Relaxed structures: Na3ScBr6

Films of Na3ScBr6 with (0001) faces were cut to different thicknesses. Each has the bulk's composition, and bare surfaces. The in-plane lattice was held at the bulk's, and all atoms relaxed.

Na3ScBr6 (P-31c), relaxed in PBEsol (Quantum ESPRESSO):
{"group": "P-31c", "cell": {"a": 7.27, "c": 12.955}, "sites": [["Br", "12i", 0.0481, 0.3661, 0.1295], ["Na", "2a", 0, 0, 0.25], ["Na", "4f", "1/3", "2/3", 0.5379], ["Sc", "2c", "1/3", "2/3", 0.25]]}

The (0001) surface of Na3ScBr6 (P-31c), 6.5 Å film, relaxed in PBEsol (Quantum ESPRESSO):
10
Lattice="7.2704 0 0 -3.6352 6.2963 0 0 0 18.4939" pbc="T T F"
Na 0 4.198 7.252
Br 2.434 0.347 7.674
Br 5.753 1.935 7.674
Br 2.718 4.015 7.674
Na 0 0 9.247
Sc 3.635 2.099 9.247
Br 4.836 0.347 10.82
Br 1.517 1.935 10.82
Br 4.552 4.015 10.82
Na 0 4.198 11.242

The (0001) surface of Na3ScBr6 (P-31c), 12.9 Å film, relaxed in PBEsol (Quantum ESPRESSO):
20
Lattice="7.2704 0 0 -3.6352 6.2963 0 0 0 24.9648" pbc="T T F"
Br 2.41 0.299 7.55
Br 5.806 1.938 7.55
Br 2.689 4.059 7.55
Na 0 4.198 8.596
Sc 3.635 2.099 8.901
Na 0 0 9.2
Br 4.592 0.151 10.611
Br 1.47 2.244 10.611
Br 4.844 3.902 10.611
Na 0 4.198 12.319
Na 3.635 2.099 12.646
Br -1.209 2.395 14.354
Br 2.166 4.052 14.354
Br -0.957 6.146 14.354
Na 0 0 15.765
Sc 0 4.198 16.064
Na 3.635 2.099 16.369
Br 0.946 2.237 17.415
Br -2.171 4.358 17.415
Br 1.225 5.997 17.415

The (0001) surface of Na3ScBr6 (P-31c), 19.4 Å film, relaxed in PBEsol (Quantum ESPRESSO):
30
Lattice="7.2704 0 0 -3.6352 6.2963 0 0 0 31.4356" pbc="T T F"
Br 2.411 0.301 7.504
Br 5.804 1.937 7.504
Br 2.69 4.058 7.504
Na 0 4.198 8.509
Sc 3.635 2.099 8.864
Na 0 0 9.154
Br 4.607 0.175 10.572
Br 1.483 2.219 10.572
Br 4.815 3.903 10.572
Na 0 4.198 12.127
Na 3.635 2.099 12.721
Br -1.031 2.314 14.172
Br 2.147 4.246 14.172
Br -1.116 6.033 14.172
Na 0 0 15.718
Sc 0 4.198 15.718
Br 1.031 2.314 17.264
Br -2.147 4.246 17.264
Br 1.116 6.033 17.264
Na 3.635 2.099 18.715
Na 0 4.198 19.308
Br 2.663 0.175 20.864
Br 5.787 2.219 20.864
Br 2.455 3.903 20.864
Na 0 0 22.282
Sc 3.635 2.099 22.572
Na 0 4.198 22.926
Br 4.86 0.301 23.932
Br 1.466 1.937 23.932
Br 4.58 4.058 23.932
